Pb2Hg2MgS5 (C2/m)

This crystal was built from Pb2Cd2ZnS5 (C2/m; itself made from CdS by substitution) by replacing Zn by Mg, then replacing Cd by Hg.

Structure relaxed by PBE in the program VASP. Also run on that structure: the hybrid HSE06@PBE (GPAW). Relaxed separately: the machine-learned potential PET-OMAD-S.

Computing times, on virtual CPUs of a shared server
Method | k-points | One run
PBE (VASP) | 6×6×6 | not given
r2SCAN (VASP) | 6×6×6 | not given
HSE06@PBE (GPAW) | 3×3×3 | 9.4 min on 4 CPUs
PET-OMAD-S | n/a | under 1 s on 1 CPU
One run is the wall time to compute the 10-atom cell from scratch, at fixed geometry with those k-points, plus any analysis of its bands, orbitals and charges, which differs between methods.

A machine-learned potential finds that this structure, once disturbed, distorts and gains at least 54 meV per atom. The HSE06@PBE k-mesh misses a band edge, which was reached by a step of 0.11 eV along the PBE bands. Spin-orbit coupling is left out of the properties listed below, though the crystal holds Hg and Pb. The formation energy's elemental references include the S8 molecule. In PBE, the conduction edge lies off the points of symmetry and was only roughly located, which at times puts the electron mass 10% or more off.

The crystal is monoclinic, C2/m (No. 12), with a = 13.035 Å, b = 3.992 Å, c = 10.086 Å, β = 116.3°. Its sites are S 4i (0.5815, 0, 0.3827), 2a (0, 0, 0), 4i (0.1880, 0, 0.7383); Mg 2c (0, 0, 1/2); Hg 4i (0.1924, 0, 0.3026); Pb 4i (0.3963, 0, 0.1105).

Property | Method and value
Band gap (eV) | PBE gives 0.30, HSE06@PBE gives 0.93
Formation energy (eV/atom) | PBE gives −0.434, PET-OMAD-S gives −0.501
Volume per atom (Å³) | PBE gives 23.53, PET-OMAD-S gives 22.04
Harmonic-mean electron mass (m_e) | PBE gives 0.262
Harmonic-mean hole mass (m_e) | PBE gives 0.62

In PBE the gap is indirect; the valence edge is mainly S p. Local-orbital LDA in the program CP2K disagrees on the band gap, giving 0.00 eV.

At 0 K, PET-OMAD-S finds a vibration that is very soft or unstable.